Relaxed structures: Li2LaScTe4

In Li2LaScTe4, a fraction x of the Li atoms was replaced by Na. Every composition used one cell of 8 atoms with 2 of these sites, and the atoms and the lattice relaxed.

NaLiLaScTe4 (P2/m), relaxed in PBEsol:
{"group": "P2/m", "cell": {"a": 7.519, "b": 4.331, "c": 7.548, "beta": 109.24}, "sites": [["La", "1e", 0.5, 0.5, 0], ["Li", "1f", 0, 0.5, 0.5], ["Na", "1a", 0, 0, 0], ["Sc", "1g", 0.5, 0, 0.5], ["Te", "2m", 0.2472, 0, 0.724], ["Te", "2n", 0.2632, 0.5, 0.2784]]}
